Trigonal Co13Ga6Al7 from first principles

The starting structure is that of PdAl (R-3), with Pd replaced by Co, and the Al on one of its sites replaced by Ga.

Method
VASP relaxed the atoms and the lattice in PBE, with PBE PAW potentials (Al, Co, Ga_d), a 520 eV cutoff, Gaussian smearing of 0.1 eV and 6×6×6 k-points along the computed cell's own vectors. The spins are collinear and spin–orbit coupling is left out, so no moment has an orbital part. An atom's moment is the part within a sphere round it, so the atoms' moments needn't add up to the cell's. In a test, such moments on V to Ni lay typically 0.2 to 0.4 μB from measured ordered moments. In a test, a search of spin orders like the one below ended with antiparallel spins for three in four known antiferromagnets, and with parallel ones for seven in eight ferromagnets.

Computing times, on virtual CPUs of a shared server
Method | k-points | Work | Runs | Total CPU time
PBE (VASP) | 6×6×6 | 1 cell of 26 atoms, relaxed | 4 | 32 h
A total includes any relaxation, mostly from another method's geometry, and further runs for band edges, spin states, other properties or references, whose cells and meshes can differ.

The PBE formation energy is against the pure elements, each relaxed by the same method, and has no fitted corrections. In a test on known compounds, such values lay typically 0.05 eV per atom from measured enthalpies, and over 0.18 in one case of ten. It doesn't show whether the crystal is stable against other compounds.

Structure
The crystal is trigonal, R-3 (No. 148, hexagonal axes), with a = 14.850 Å, c = 4.986 Å. These and the sites are of the conventional cell, and the computed one has 26 atoms.

Element | Site | Position | Spin moment in PBE (μB)
Al | 18f | 0.4315, 0.0170, 0.1774 | −0.02
Al | 3b | 0, 0, 1/2 | −0.02
Co | 18f | 0.0641, 0.1806, 0.3417 | 0.69
Co | 18f | 0.0955, 0.3493, 0.0178 | 0.65
Co | 3a | 0, 0, 0 | 0.24
Ga | 18f | 0.1806, 0.1133, 0.1664 | −0.03

Results
Net spin moment of the 26-atom cell: PBE gives 7.57 μB
Formation energy: PBE gives −0.311 eV/atom
Volume: PBE gives 12.21 Å³ per atom

In PBE the state given has parallel spins, and no gap or one of under 0.1 eV. Its spins started with sizes of 2.5 μB on Co. The crystal was first relaxed from a start with parallel spins, and two other patterns of signs were then tried at that geometry. The first state is the one given. The nearest other had antiparallel spins that cancel, and lay 17 meV per atom of Co above it. An order that wasn't tried may lie lower. The relaxation kept the symmetry of the atoms and their starting spins. Any distortions of under 0.02 Å were then averaged out.